Ir6Al5Si (Cmmm)

Ir6Al5Si was modelled from Co6Al5Si (Cmmm) by replacing Co by Ir.

We optimised the atoms and lattice with plane-wave PBEsol in our DFT code, keeping the symmetry. For comparison we relaxed it with the hybrid HSE06 (our DFT code), the machine-learned potential SevenNet-l3i5 and r2SCAN (our DFT code).

Computing times, on virtual CPUs of a shared Intel Xeon server
Method | k-points | One run
PBEsol (our DFT code) | 9×9×6 | 1.7 min on 1 CPU
TM (VASP) | 9×9×6 | not given
r2SCAN (our DFT code) | 9×9×6 | 79 s on 1 CPU
HSE06 (our DFT code) | 9×9×6 | 90 s on 12 CPUs
HSEsol (our DFT code) | 9×9×6 | 88 s on 12 CPUs
SevenNet-l3i5 | n/a | under 1 s on 1 CPU
One run is the wall time to compute the 12-atom cell from scratch, at fixed geometry with those k-points, plus any analysis of its bands, orbitals and charges, which differs between methods.

A machine-learned potential finds that this structure, once disturbed, distorts and gains at least 18 meV per atom. HSE06 tends to make a metal's bands too wide and its moments too large, so a GGA is often nearer to measurement. The density of states is a broadened average over interpolated bands, and can be 20% or more from the value at the Fermi level itself.

The crystal is orthorhombic (Cmmm). Its primitive cell in POSCAR format:
Ir6Al5Si
1.0
2.1328 -6.4032 0
2.1328 6.4032 0
0 0 5.8585
Al Si Ir
5 1 6
Direct
0.5 0.5 0
0.8323 0.1677 0
0.1677 0.8323 0
0.8295 0.1705 0.5
0.1705 0.8295 0.5
0.5 0.5 0.5
0 0 0.2566
0 0 0.7434
0.6616 0.3384 0.2525
0.3384 0.6616 0.7475
0.3384 0.6616 0.2525
0.6616 0.3384 0.7475

At 0 K, PBEsol finds it unstable against strain.

Property | Method and value
Formation energy (eV/atom) | PBEsol gives −0.818, HSE06 gives −1.009, SevenNet-l3i5 gives −0.867, r2SCAN gives −0.892
Volume per atom (Å³) | PBEsol gives 13.33, HSE06 gives 13.26, SevenNet-l3i5 gives 13.70, r2SCAN gives 13.38
Density of states within 0.4 eV of E_F (states/eV per atom) | PBEsol gives 0.47, HSE06 gives 0.41, r2SCAN gives 0.45
Highest phonon at Γ (cm⁻¹) | PBEsol gives 397, SevenNet-l3i5 gives 395, r2SCAN gives 397

It has no band gap in PBEsol, and the states at the Fermi level are mainly Ir d. It has none in HSE06 or HSEsol either.